Relaxed structures: HfRhNi2

One point defect at a time was put into HfRhNi2: Rh vacancy; Hf vacancy; C interstitial. The perfect cell has 32 atoms. Its lattice was held, and the atoms relaxed.

HfRhNi2 (P4/mmm), spin-polarized, relaxed in r2SCAN+rVV10:
{"group": "P4/mmm", "cell": {"a": 3.739, "c": 3.822}, "sites": [["Hf", "1a", 0, 0, 0], ["Ni", "2e", 0, 0.5, 0.5], ["Rh", "1c", 0.5, 0.5, 0]]}

A neutral Rh vacancy in HfRhNi2 (P4/mmm), 32-atom cell, spin-polarized, relaxed in r2SCAN:
{"group": "I4/mmm", "cell": {"a": 10.607, "c": 7.68}, "sites": [["Hf", "8i", 0, 0.2436, 0], ["Hf", "8j", 0, 0.2517, 0.5], ["Ni", "16k", 0.1251, 0.3749, 0.25], ["Ni", "16m", 0.1246, 0.1246, 0.2527], ["Rh", "2b", 0, 0, 0.5], ["Rh", "4c", 0, 0.5, 0], ["Rh", "8h", 0.2473, 0.2473, 0]]}

A neutral Rh vacancy in HfRhNi2 (P4/mmm), 32-atom cell, spin-polarized, relaxed in PBEsol:
{"group": "I4/mmm", "cell": {"a": 10.621, "c": 7.532}, "sites": [["Hf", "8i", 0, 0.2434, 0], ["Hf", "8j", 0, 0.2513, 0.5], ["Ni", "16k", 0.1252, 0.3748, 0.25], ["Ni", "16m", 0.1242, 0.1242, 0.2524], ["Rh", "2b", 0, 0, 0.5], ["Rh", "4c", 0, 0.5, 0], ["Rh", "8h", 0.2477, 0.2477, 0]]}

A neutral Rh vacancy in HfRhNi2 (P4/mmm), 32-atom cell, spin-polarized, relaxed in r2SCAN+rVV10:
{"group": "I4/mmm", "cell": {"a": 10.574, "c": 7.644}, "sites": [["Hf", "8i", 0, 0.2432, 0], ["Hf", "8j", 0, 0.2517, 0.5], ["Ni", "16k", 0.1251, 0.3749, 0.25], ["Ni", "16m", 0.1245, 0.1245, 0.2525], ["Rh", "2b", 0, 0, 0.5], ["Rh", "4c", 0, 0.5, 0], ["Rh", "8h", 0.2474, 0.2474, 0]]}

A neutral Hf vacancy in HfRhNi2 (P4/mmm), 32-atom cell, spin-polarized, relaxed in r2SCAN:
{"group": "I4/mmm", "cell": {"a": 10.607, "c": 7.68}, "sites": [["Hf", "2b", 0, 0, 0.5], ["Hf", "4c", 0, 0.5, 0], ["Hf", "8h", 0.2485, 0.2485, 0.5], ["Ni", "16k", 0.1253, 0.3747, 0.25], ["Ni", "16m", 0.1215, 0.1215, 0.2442], ["Rh", "8i", 0, 0.2407, 0], ["Rh", "8j", 0, 0.2494, 0.5]]}

A neutral Hf vacancy in HfRhNi2 (P4/mmm), 32-atom cell, spin-polarized, relaxed in PBEsol:
{"group": "I4/mmm", "cell": {"a": 10.621, "c": 7.532}, "sites": [["Hf", "2b", 0, 0, 0.5], ["Hf", "4c", 0, 0.5, 0], ["Hf", "8h", 0.2478, 0.2478, 0.5], ["Ni", "16k", 0.1255, 0.3745, 0.25], ["Ni", "16m", 0.1208, 0.1208, 0.2425], ["Rh", "8i", 0, 0.2423, 0], ["Rh", "8j", 0, 0.2492, 0.5]]}

A neutral Hf vacancy in HfRhNi2 (P4/mmm), 32-atom cell, spin-polarized, relaxed in r2SCAN+rVV10:
{"group": "I4/mmm", "cell": {"a": 10.574, "c": 7.644}, "sites": [["Hf", "2b", 0, 0, 0.5], ["Hf", "4c", 0, 0.5, 0], ["Hf", "8h", 0.2484, 0.2484, 0.5], ["Ni", "16k", 0.1253, 0.3747, 0.25], ["Ni", "16m", 0.1214, 0.1214, 0.2441], ["Rh", "8i", 0, 0.2403, 0], ["Rh", "8j", 0, 0.2494, 0.5]]}

A neutral C interstitial in HfRhNi2 (P4/mmm), 32-atom cell, spin-polarized, relaxed in r2SCAN:
{"group": "I4/mmm", "cell": {"a": 10.607, "c": 7.68}, "sites": [["C", "2b", 0, 0, 0.5], ["Hf", "16n", 0, 0.2541, 0.2426], ["Ni", "8h", 0.1262, 0.1262, 0.5], ["Ni", "8h", 0.1266, 0.1266, 0], ["Ni", "16l", 0.1227, 0.3728, 0.5], ["Rh", "4d", 0, 0.5, 0.25], ["Rh", "4e", 0, 0, 0.239], ["Rh", "8f", 0.25, 0.25, 0.25]]}

A neutral C interstitial in HfRhNi2 (P4/mmm), 32-atom cell, spin-polarized, relaxed in PBEsol:
{"group": "I4/mmm", "cell": {"a": 10.621, "c": 7.532}, "sites": [["C", "2a", 0, 0, 0], ["Hf", "16n", 0, 0.2541, 0.2567], ["Ni", "8h", 0.1264, 0.1264, 0], ["Ni", "8h", 0.127, 0.127, 0.5], ["Ni", "16l", 0.1229, 0.3729, 0], ["Rh", "4d", 0, 0.5, 0.25], ["Rh", "4e", 0, 0, 0.2627], ["Rh", "8f", 0.25, 0.25, 0.25]]}

A neutral C interstitial in HfRhNi2 (P4/mmm), 32-atom cell, spin-polarized, relaxed in r2SCAN+rVV10:
{"group": "I4/mmm", "cell": {"a": 10.574, "c": 7.644}, "sites": [["C", "2a", 0, 0, 0], ["Hf", "16n", 0, 0.254, 0.2572], ["Ni", "8h", 0.1265, 0.1265, 0], ["Ni", "8h", 0.1268, 0.1268, 0.5], ["Ni", "16l", 0.1228, 0.3729, 0], ["Rh", "4d", 0, 0.5, 0.25], ["Rh", "4e", 0, 0, 0.2616], ["Rh", "8f", 0.25, 0.25, 0.25]]}
